Relaxed structures: Al4GeO8

Films of Al4GeO8 with (001) faces were cut to different thicknesses. Each has the bulk's composition, and bare surfaces. Indices refer to the conventional cell of the ordered crystal (C2/m). The in-plane lattice was held at the bulk's, and all atoms relaxed.

The (001) surface of Al4GeO8 (C2/m), 15.1 Å film, relaxed in r2SCAN (VASP):
26
Lattice="2.9125 0 0 -1.4562 5.8578 0 0 0 27.5331" pbc="T T F"
O 1.456 5.296 6.629
O 0 2.689 7.207
Al 1.456 3.766 7.394
Al 0 0.866 7.59
O 1.456 0.738 8.589
O 1.456 4.303 9.181
Ge 0 5.275 9.989
O 0 0.434 10.694
O 0 4.33 11.589
Al 0 1.258 12.225
O 1.456 2.19 12.388
Al 1.456 4.029 12.705
O 1.456 5.838 13.481
O 0 3.816 14.052
Al 0 5.624 14.828
O 1.456 1.606 15.145
Al 0 2.538 15.308
O 1.456 5.323 15.945
O 0 3.361 16.839
Ge 1.456 4.378 17.544
O 0 5.35 18.353
O 1.456 3.057 18.944
Al 0 2.929 19.943
Al 1.456 0.029 20.139
O 0 1.106 20.326
O 0 4.357 20.905

The (001) surface of Al4GeO8 (C2/m), 22.7 Å film, relaxed in r2SCAN (VASP):
39
Lattice="2.9125 0 0 -1.4562 5.8578 0 0 0 35.0958" pbc="T T F"
O 1.456 5.29 6.638
O 0 2.685 7.216
Al 1.456 3.761 7.405
Al 0 0.861 7.598
O 1.456 0.733 8.596
O 1.456 4.298 9.193
Ge 0 5.272 9.999
O 0 0.436 10.697
O 0 4.334 11.604
Al 0 1.271 12.222
O 1.456 2.196 12.394
Al 1.456 4.028 12.723
O 1.456 5.855 13.479
O 0 3.817 14.067
Al 0 5.649 14.806
O 1.456 1.631 15.198
Al 0 2.578 15.376
O 1.456 5.286 15.889
O 0 3.367 16.953
Ge 1.456 4.483 17.548
O 0 5.599 18.143
O 1.456 3.68 19.207
Al 1.456 0.53 19.72
O 0 1.477 19.898
Al 0 3.317 20.289
O 0 5.149 21.029
O 1.456 3.11 21.617
Al 1.456 4.937 22.373
O 0 0.912 22.702
Al 1.456 1.837 22.874
O 0 4.631 23.492
O 1.456 2.672 24.398
Ge 0 3.694 25.097
O 1.456 4.668 25.903
O 0 2.375 26.499
Al 1.456 2.247 27.498
Al 1.456 5.204 27.691
O 1.456 0.423 27.88
O 1.456 3.676 28.457
